Relaxed structures: SnSe

Biaxial strain was applied to SnSe in the (001) plane. Positive strain is tensile. The atoms and the rest of the lattice relaxed, so that the only stress is the imposed one.

SnSe (Fm-3m), -2% biaxial strain in the (001) plane, relaxed in PBEsol (Quantum ESPRESSO):
{"group": "I4/mmm", "cell": {"a": 4.118, "c": 5.96}, "sites": [["Se", "2b", 0, 0, 0.5], ["Sn", "2a", 0, 0, 0]]}

SnSe (Fm-3m), -2% biaxial strain in the (001) plane, relaxed in PBE (GPAW):
{"group": "I4/mmm", "cell": {"a": 4.193, "c": 6.074}, "sites": [["Se", "2b", 0, 0, 0.5], ["Sn", "2a", 0, 0, 0]]}

SnSe (Fm-3m), -2% biaxial strain in the (001) plane, relaxed in r2SCAN (VASP):
{"group": "I4/mmm", "cell": {"a": 4.16, "c": 6.026}, "sites": [["Se", "2b", 0, 0, 0.5], ["Sn", "2a", 0, 0, 0]]}

SnSe (Fm-3m), -1% biaxial strain in the (001) plane, relaxed in PBEsol (Quantum ESPRESSO):
{"group": "I4/mmm", "cell": {"a": 4.16, "c": 5.951}, "sites": [["Se", "2b", 0, 0, 0.5], ["Sn", "2a", 0, 0, 0]]}

SnSe (Fm-3m), -1% biaxial strain in the (001) plane, relaxed in PBE (GPAW):
{"group": "I4/mmm", "cell": {"a": 4.236, "c": 6.062}, "sites": [["Se", "2b", 0, 0, 0.5], ["Sn", "2a", 0, 0, 0]]}

SnSe (Fm-3m), -1% biaxial strain in the (001) plane, relaxed in r2SCAN (VASP):
{"group": "I4/mmm", "cell": {"a": 4.203, "c": 6.015}, "sites": [["Se", "2b", 0, 0, 0.5], ["Sn", "2a", 0, 0, 0]]}

SnSe (Fm-3m), +1% biaxial strain in the (001) plane, relaxed in PBEsol (Quantum ESPRESSO):
{"group": "I4/mmm", "cell": {"a": 4.244, "c": 5.933}, "sites": [["Se", "2b", 0, 0, 0.5], ["Sn", "2a", 0, 0, 0]]}

SnSe (Fm-3m), +1% biaxial strain in the (001) plane, relaxed in PBE (GPAW):
{"group": "I4/mmm", "cell": {"a": 4.321, "c": 6.039}, "sites": [["Se", "2b", 0, 0, 0.5], ["Sn", "2a", 0, 0, 0]]}

SnSe (Fm-3m), +1% biaxial strain in the (001) plane, relaxed in r2SCAN (VASP):
{"group": "I4/mmm", "cell": {"a": 4.288, "c": 5.993}, "sites": [["Se", "2b", 0, 0, 0.5], ["Sn", "2a", 0, 0, 0]]}

SnSe (Fm-3m), +2% biaxial strain in the (001) plane, relaxed in PBEsol (Quantum ESPRESSO):
{"group": "I4/mmm", "cell": {"a": 4.286, "c": 5.924}, "sites": [["Se", "2b", 0, 0, 0.5], ["Sn", "2a", 0, 0, 0]]}

SnSe (Fm-3m), +2% biaxial strain in the (001) plane, relaxed in PBE (GPAW):
{"group": "I4/mmm", "cell": {"a": 4.364, "c": 6.027}, "sites": [["Se", "2b", 0, 0, 0.5], ["Sn", "2a", 0, 0, 0]]}

SnSe (Fm-3m), +2% biaxial strain in the (001) plane, relaxed in r2SCAN (VASP):
{"group": "I4/mmm", "cell": {"a": 4.33, "c": 5.981}, "sites": [["Se", "2b", 0, 0, 0.5], ["Sn", "2a", 0, 0, 0]]}

SnSe (Fm-3m), +2% biaxial strain in the (001) plane, other dimensions held, relaxed in PBEsol (Quantum ESPRESSO):
{"group": "I4/mmm", "cell": {"a": 4.286, "c": 5.942}, "sites": [["Se", "2b", 0, 0, 0.5], ["Sn", "2a", 0, 0, 0]]}

SnSe (Fm-3m), +2% biaxial strain in the (001) plane, other dimensions held, relaxed in PBE (GPAW):
{"group": "I4/mmm", "cell": {"a": 4.364, "c": 6.05}, "sites": [["Se", "2b", 0, 0, 0.5], ["Sn", "2a", 0, 0, 0]]}

SnSe (Fm-3m), +2% biaxial strain in the (001) plane, other dimensions held, relaxed in r2SCAN (VASP):
{"group": "I4/mmm", "cell": {"a": 4.33, "c": 6.004}, "sites": [["Se", "2b", 0, 0, 0.5], ["Sn", "2a", 0, 0, 0]]}
